Relaxed structures: RuPt12Pd3

One point defect at a time was put into RuPt12Pd3: Pt vacancy (site 4 of 5); C interstitial. The perfect cell has 32 atoms. Its lattice was held, and the atoms relaxed.

RuPt12Pd3 (P4/mmm), relaxed in r2SCAN:
{"group": "P4/mmm", "cell": {"a": 3.915, "c": 15.732}, "sites": [["Pd", "1b", 0, 0, 0.5], ["Pd", "2g", 0, 0, 0.2473], ["Pt", "1c", 0.5, 0.5, 0], ["Pt", "1d", 0.5, 0.5, 0.5], ["Pt", "2h", 0.5, 0.5, 0.2492], ["Pt", "4i", 0, 0.5, 0.1216], ["Pt", "4i", 0, 0.5, 0.3744], ["Ru", "1a", 0, 0, 0]]}

RuPt12Pd3 (P4/mmm), relaxed in r2SCAN+D3(BJ)-ATM:
{"group": "P4/mmm", "cell": {"a": 3.909, "c": 15.691}, "sites": [["Pd", "1b", 0, 0, 0.5], ["Pd", "2g", 0, 0, 0.2475], ["Pt", "1c", 0.5, 0.5, 0], ["Pt", "1d", 0.5, 0.5, 0.5], ["Pt", "2h", 0.5, 0.5, 0.2492], ["Pt", "4i", 0, 0.5, 0.1217], ["Pt", "4i", 0, 0.5, 0.3744], ["Ru", "1a", 0, 0, 0]]}

A neutral Pt vacancy (site 4 of 5) in RuPt12Pd3 (P4/mmm), 32-atom cell, relaxed in r2SCAN:
31
Lattice="-3.9152 3.9152 0 -3.9152 -3.9152 0 3.9152 0 15.732" pbc="T T T"
Ru -3.915 0.016 0.031
Ru -3.915 3.9 0.031
Pt -5.784 -1.958 0.09
Pt -2.046 -1.958 0.09
Pt -5.873 0 1.917
Pt -1.958 0 1.917
Pt -3.915 1.958 1.896
Pt -1.957 -1.958 3.847
Pd -3.915 -0.042 3.824
Pd 0 0.042 3.824
Pt -1.959 1.958 3.847
Pt -3.915 -1.958 5.834
Pt -5.873 0 5.836
Pt -1.958 0 5.836
Pt -3.915 1.958 5.892
Pd -3.915 -0.008 7.841
Pd 0 0.008 7.841
Pt -1.953 -1.958 7.857
Pt -1.963 1.958 7.857
Pt -1.958 0 9.844
Pt 1.958 0 9.844
Pt 0 1.958 9.83
Pt 0 -1.958 9.858
Pt -1.948 -1.958 11.824
Pt -1.967 1.958 11.824
Pd -3.915 -0.016 11.872
Pd 0 0.016 11.872
Pt 0 -1.958 13.858
Pt -1.958 0 13.87
Pt 1.958 0 13.87
Pt 0 1.958 13.856

A neutral Pt vacancy (site 4 of 5) in RuPt12Pd3 (P4/mmm), 32-atom cell, relaxed in PBEsol:
31
Lattice="-3.893 3.893 0 -3.893 -3.893 0 3.893 0 15.6218" pbc="T T T"
Ru -3.893 0.014 0.031
Ru -3.893 3.879 0.031
Pt -5.757 -1.947 0.084
Pt -2.029 -1.947 0.084
Pt -5.84 0 1.909
Pt -1.947 0 1.909
Pt -3.893 1.947 1.892
Pt -1.947 -1.947 3.828
Pd -3.893 -0.04 3.808
Pd 0 0.04 3.808
Pt -1.946 1.947 3.828
Pt -3.893 -1.947 5.799
Pt -5.84 0 5.8
Pt -1.947 0 5.8
Pt -3.893 1.947 5.847
Pt -1.942 -1.947 7.799
Pd -3.893 -0.006 7.788
Pd 0 0.006 7.788
Pt -1.951 1.947 7.799
Pt 0 -1.947 9.785
Pt -1.947 0 9.772
Pt 1.947 0 9.772
Pt 0 1.947 9.76
Pt -1.94 -1.947 11.74
Pt -1.953 1.947 11.74
Pd -3.893 -0.013 11.778
Pd 0 0.013 11.778
Pt 0 -1.947 13.753
Pt -1.947 0 13.766
Pt 1.947 0 13.766
Pt 0 1.947 13.755

A neutral C interstitial in RuPt12Pd3 (P4/mmm), 32-atom cell, relaxed in r2SCAN:
{"group": "Fmmm", "cell": {"a": 7.83, "b": 7.83, "c": 31.464}, "sites": [["C", "4b", 0, 0, 0.5], ["Pd", "8c", 0, 0.25, 0.25], ["Pd", "16m", 0, 0.2494, 0.1256], ["Pt", "8d", 0.25, 0, 0.25], ["Pt", "8g", 0.2373, 0, 0], ["Pt", "8i", 0, 0, 0.0632], ["Pt", "8i", 0, 0, 0.1883], ["Pt", "8i", 0, 0, 0.3119], ["Pt", "8i", 0, 0, 0.4344], ["Pt", "16j", 0.25, 0.25, 0.063], ["Pt", "16j", 0.25, 0.25, 0.1881], ["Pt", "16n", 0.2483, 0, 0.1266], ["Ru", "8h", 0, 0.2467, 0]]}

A neutral C interstitial in RuPt12Pd3 (P4/mmm), 32-atom cell, relaxed in PBEsol:
{"group": "Fmmm", "cell": {"a": 7.786, "b": 7.786, "c": 31.244}, "sites": [["C", "4b", 0, 0, 0.5], ["Pd", "8c", 0, 0.25, 0.25], ["Pd", "16m", 0, 0.2494, 0.1257], ["Pt", "8d", 0.25, 0, 0.25], ["Pt", "8g", 0.2377, 0, 0], ["Pt", "8i", 0, 0, 0.0632], ["Pt", "8i", 0, 0, 0.1883], ["Pt", "8i", 0, 0, 0.3119], ["Pt", "8i", 0, 0, 0.4344], ["Pt", "16j", 0.25, 0.25, 0.063], ["Pt", "16j", 0.25, 0.25, 0.1881], ["Pt", "16n", 0.2482, 0, 0.1265], ["Ru", "8h", 0, 0.2459, 0]]}

A neutral C interstitial in RuPt12Pd3 (P4/mmm), 32-atom cell, relaxed in r2SCAN+D3(BJ)-ATM:
{"group": "Fmmm", "cell": {"a": 7.818, "b": 7.818, "c": 31.383}, "sites": [["C", "4b", 0, 0, 0.5], ["Pd", "8c", 0, 0.25, 0.25], ["Pd", "16m", 0, 0.2494, 0.1256], ["Pt", "8d", 0.25, 0, 0.25], ["Pt", "8g", 0.2373, 0, 0], ["Pt", "8i", 0, 0, 0.0632], ["Pt", "8i", 0, 0, 0.1883], ["Pt", "8i", 0, 0, 0.3119], ["Pt", "8i", 0, 0, 0.4343], ["Pt", "16j", 0.25, 0.25, 0.063], ["Pt", "16j", 0.25, 0.25, 0.1881], ["Pt", "16n", 0.2482, 0, 0.1266], ["Ru", "8h", 0, 0.2466, 0]]}
